Relaxed structures: MgCdS2O8

The amount of N in MgCdS2O8 was varied, by putting it in place of one O atom (site 2 of 4) in cells of 24 and 12 atoms. In each cell the atoms and the lattice relaxed.

N substituting for O (site 2 of 4) in MgCdS2O8 (Amm2), 6.25% N, spin-polarized, relaxed in r2SCAN (VASP):
24
Lattice="6.6739 0.0386 0 -0.039 -6.2614 0 -3.3175 3.1114 -6.6729" pbc="T T T"
O 3.221 -1.173 -6.163
O 0.108 1.897 -6.149
N 2.394 -3.187 -5.005
O -1.818 -2.587 -5.005
Mg 0.255 -2.339 -5.005
S 3.494 -2.045 -5.005
O 0.791 -0.124 -5.005
O -1.534 0.516 -5.005
Mg 3.143 0.943 -5.005
S -0.166 1.002 -5.005
O 0.069 -4.364 -3.86
O 3.221 -1.173 -3.846
O 3.249 1.276 -2.872
O 0.098 -1.929 -2.849
O 5.499 -0.114 -1.796
Cd -0.008 -4.152 -1.684
S 3.318 -4.152 -1.659
O 4.498 -3.263 -1.746
S 0 -1.04 -1.677
Cd 3.348 -1.002 -1.652
O 1.18 -0.152 -1.591
O 2.142 -3.264 -1.54
O 3.415 -5.04 -0.487
O -0.108 -1.874 -0.465

N substituting for O (site 2 of 4) in MgCdS2O8 (Amm2), 6.25% N, spin-polarized, relaxed in PBEsol (VASP):
24
Lattice="6.6536 0.0302 0 -0.0309 -6.2765 0 -3.3113 3.1231 -6.6782" pbc="T T T"
O 3.202 -1.172 -6.17
O 0.107 1.921 -6.159
N 2.385 -3.203 -5.009
O -1.801 -2.59 -5.009
Mg 0.278 -2.349 -5.009
S 3.478 -2.065 -5.009
O 0.813 -0.106 -5.009
O -1.536 0.511 -5.009
Mg 3.098 0.945 -5.009
S -0.166 1.014 -5.009
O 0.076 -4.355 -3.859
O 3.202 -1.172 -3.847
O 0.108 -1.944 -2.855
O 3.232 1.265 -2.879
O 4.499 -3.272 -1.751
O 5.475 -0.122 -1.805
Cd -0.002 -4.168 -1.683
S 3.314 -4.172 -1.66
S 0.003 -1.048 -1.679
Cd 3.34 -1.015 -1.656
O 1.188 -0.149 -1.588
O 2.133 -3.275 -1.534
O 3.419 -5.068 -0.484
O -0.11 -1.888 -0.46

N substituting for O (site 2 of 4) in MgCdS2O8 (Amm2), 12.5% N, spin-polarized, relaxed in r2SCAN (VASP):
12
Lattice="3.2959 -3.1263 0 3.38 3.2095 0 0 0 6.6236" pbc="T T T"
O 3.201 -1.202 0.493
S 3.298 -2.099 1.656
N 5.455 0.118 1.656
O 1.278 0.304 1.656
Mg 3.269 0.945 1.656
O 3.201 -1.202 2.819
O 3.41 1.314 3.768
Cd 3.399 -0.961 4.968
O 1.206 -0.135 4.968
O 5.518 -0.075 4.968
S 3.411 2.177 4.968
O 3.41 1.314 6.167

N substituting for O (site 2 of 4) in MgCdS2O8 (Amm2), 12.5% N, spin-polarized, relaxed in PBEsol (VASP):
12
Lattice="3.2875 -3.1249 0 3.3733 3.2101 0 0 0 6.6358" pbc="T T T"
O 3.189 -1.19 0.49
S 3.283 -2.103 1.659
N 5.437 0.116 1.659
O 1.282 0.295 1.659
Mg 3.271 0.981 1.659
O 3.189 -1.19 2.827
O 3.405 1.302 3.772
Cd 3.393 -0.974 4.977
O 1.211 -0.129 4.977
O 5.495 -0.071 4.977
S 3.405 2.172 4.977
O 3.405 1.302 6.181
